Relaxed structures: BaTiP2S8

In BaTiP2S8, a fraction x of the P atoms was replaced by As. Every composition used one cell of 12 atoms with 2 of these sites, and the atoms and the lattice relaxed.

BaTiP2S8 (P-3), relaxed in HSE06 (our DFT code):
{"group": "P-3", "cell": {"a": 5.947, "c": 8.726}, "sites": [["Ba", "1a", 0, 0, 0], ["P", "2d", "1/3", "2/3", 0.2693], ["S", "2d", "1/3", "2/3", 0.0413], ["S", "6g", 0.0023, 0.3288, 0.3349], ["Ti", "1b", 0, 0, 0.5]]}

BaTiAsPS8 (P3), relaxed in PBEsol (Quantum ESPRESSO):
{"group": "P3", "cell": {"a": 5.938, "c": 8.493}, "sites": [["As", "1b", "1/3", "2/3", 0.2648], ["Ba", "1a", 0, 0, 0.9986], ["P", "1c", "2/3", "1/3", 0.737], ["S", "1b", "1/3", "2/3", 0.0137], ["S", "1c", "2/3", "1/3", 0.9718], ["S", "3d", 0.005, 0.6683, 0.6676], ["S", "3d", 0.3342, 0.0282, 0.335], ["Ti", "1a", 0, 0, 0.5062]]}

BaTiAsPS8 (P3), relaxed in r2SCAN (our DFT code):
{"group": "P3", "cell": {"a": 6.024, "c": 8.694}, "sites": [["As", "1b", "1/3", "2/3", 0.2675], ["Ba", "1a", 0, 0, 0.9983], ["P", "1c", "2/3", "1/3", 0.7346], ["S", "1b", "1/3", "2/3", 0.024], ["S", "1c", "2/3", "1/3", 0.9636], ["S", "3d", 0.3269, 0.0167, 0.335], ["S", "3d", 0.3324, 0.3278, 0.6674], ["Ti", "1a", 0, 0, 0.5049]]}

BaTiAs2S8 (P-3), relaxed in PBEsol (Quantum ESPRESSO):
{"group": "P-3", "cell": {"a": 5.997, "c": 8.53}, "sites": [["As", "2d", "1/3", "2/3", 0.2649], ["Ba", "1a", 0, 0, 0], ["S", "2d", "1/3", "2/3", 0.0152], ["S", "6g", 0.0264, 0.6908, 0.6659], ["Ti", "1b", 0, 0, 0.5]]}

BaTiAs2S8 (P-3), relaxed in r2SCAN (our DFT code):
{"group": "P-3", "cell": {"a": 6.085, "c": 8.731}, "sites": [["As", "2d", "1/3", "2/3", 0.2675], ["Ba", "1a", 0, 0, 0], ["S", "2d", "1/3", "2/3", 0.0253], ["S", "6g", 0.0143, 0.6876, 0.6659], ["Ti", "1b", 0, 0, 0.5]]}
